Relaxed structures: Ge3SiC2

Hydrostatic pressure was applied to Ge3SiC2. The atoms and the lattice relaxed at each pressure.

Ge3SiC2 (Cm), relaxed in r2SCAN (VASP):
{"group": "Cm", "cell": {"a": 11.423, "b": 3.439, "c": 4.986, "beta": 115.28}, "sites": [["C", "2a", 0.0191, 0.5, 0.7265], ["C", "2a", 0.143, 0.5, 0.6761], ["Ge", "2a", 0.0045, 0, 0.9464], ["Ge", "2a", 0.1644, 0, 0.4682], ["Ge", "2a", 0.3145, 0.5, 0.0445], ["Si", "2a", 0.3546, 0, 0.3883]]}

Ge3SiC2 (Cm), relaxed in PBEsol (VASP):
{"group": "Cm", "cell": {"a": 11.404, "b": 3.41, "c": 4.992, "beta": 115.25}, "sites": [["C", "2a", 0.02, 0.5, 0.7274], ["C", "2a", 0.1425, 0.5, 0.6759], ["Ge", "2a", 0.005, 0, 0.9451], ["Ge", "2a", 0.1637, 0, 0.469], ["Ge", "2a", 0.3138, 0.5, 0.0408], ["Si", "2a", 0.3549, 0, 0.3918]]}

Ge3SiC2 (started in Cm), at 2.5 GPa, relaxed in r2SCAN (VASP):
6
Lattice="0 -3.4137 0 -2.1356 0 4.4711 -3.5909 1.7069 -4.4025" pbc="T T T"
Ge -3.672 -1.706 -4.124
C -4.036 0 -3.015
C -3.256 0 -1.693
Ge -3.547 -1.707 -0.576
Si -2.35 -1.707 1.452
Ge -3.375 -0.001 2.641

Ge3SiC2 (started in Cm), at 2.5 GPa, relaxed in PBEsol (VASP):
6
Lattice="0.0004 -3.3816 0.0001 -2.1439 0 4.4767 -3.5821 1.6913 -4.3972" pbc="T T T"
Ge -3.662 -1.69 -4.109
C -4.021 0 -3.004
C -3.257 0 -1.69
Ge -3.549 -1.69 -0.579
Si -2.342 -1.69 1.444
Ge -3.392 0 2.66

Ge3SiC2 (started in Cm), at 5 GPa, relaxed in r2SCAN (VASP):
6
Lattice="0.0002 -3.3906 0.0002 -2.1227 -0.0001 4.4456 -3.5748 1.6956 -4.3802" pbc="T T T"
Ge -3.655 -1.695 -4.104
C -4.016 0 -3.002
C -3.241 0 -1.682
Ge -3.53 -1.695 -0.574
Si -2.337 -1.696 1.441
Ge -3.357 0 2.627

Ge3SiC2 (started in Cm), at 5 GPa, relaxed in PBEsol (VASP):
6
Lattice="0.0004 -3.3553 0.0001 -2.1329 0.0001 4.4534 -3.5649 1.6782 -4.3749" pbc="T T T"
Ge -3.643 -1.677 -4.089
C -4.001 0 -2.991
C -3.241 0 -1.679
Ge -3.534 -1.677 -0.575
Si -2.329 -1.677 1.433
Ge -3.377 0 2.649

Ge3SiC2 (Cm), at 7.5 GPa, relaxed in r2SCAN (VASP):
{"group": "Cm", "cell": {"a": 11.256, "b": 3.369, "c": 4.9, "beta": 115.25}, "sites": [["C", "2a", 0.3568, 0, 0.3252], ["C", "2a", 0.4809, 0, 0.2717], ["Ge", "2a", 0.1856, 0, 0.9572], ["Ge", "2a", 0.3357, 0.5, 0.5327], ["Ge", "2a", 0.4954, 0.5, 0.0529], ["Si", "2a", 0.1456, 0.5, 0.6103]]}

Ge3SiC2 (Cm), at 7.5 GPa, relaxed in PBEsol (VASP):
{"group": "Cm", "cell": {"a": 11.234, "b": 3.33, "c": 4.915, "beta": 115.22}, "sites": [["C", "2a", 0.3573, 0, 0.3254], ["C", "2a", 0.4799, 0, 0.2709], ["Ge", "2a", 0.1863, 0, 0.9614], ["Ge", "2a", 0.3366, 0.5, 0.5325], ["Ge", "2a", 0.4947, 0.5, 0.0537], ["Si", "2a", 0.1451, 0.5, 0.6062]]}
